Relaxed structures: RbFe2As2

Films of RbFe2As2 with (101) faces were cut to different thicknesses. Each has the bulk's composition, and bare surfaces. Indices refer to the conventional cell of the ordered crystal (I4/mmm). The in-plane lattice was held at the bulk's, and all atoms relaxed.

RbFe2As2 (I4/mmm), spin-polarized, relaxed in PBEsol (GPAW):
{"group": "I4/mmm", "cell": {"a": 3.689, "c": 14.601}, "sites": [["As", "4e", 0, 0, 0.3467], ["Fe", "4d", 0, 0.5, 0.25], ["Rb", "2a", 0, 0, 0]]}

The (101) surface of RbFe2As2 (I4/mmm), 3.6 Å film, spin-polarized, relaxed in PBEsol (GPAW):
5
Lattice="3.6906 0 0 -1.8453 7.5267 0 0 0 15.4738" pbc="T T F"
As 1.845 1.693 6.399
Fe 0 2.946 6.992
Rb 1.845 6.613 7.737
Fe 1.845 2.753 8.482
As 0 4.006 9.075

The (101) surface of RbFe2As2 (I4/mmm), 7.2 Å film, spin-polarized, relaxed in PBEsol (GPAW):
10
Lattice="3.6906 0 0 -1.8453 7.5267 0 0 0 19.0519" pbc="T T F"
As 1.845 1.828 6.459
Fe 0 2.972 7.14
Rb 1.845 6.613 7.406
Fe 1.845 2.691 8.687
As 0 4.09 9.17
As 1.845 0.695 9.881
Fe 0 2.094 10.365
Rb 1.845 5.699 11.646
Fe 1.845 1.813 11.912
As 0 2.957 12.593
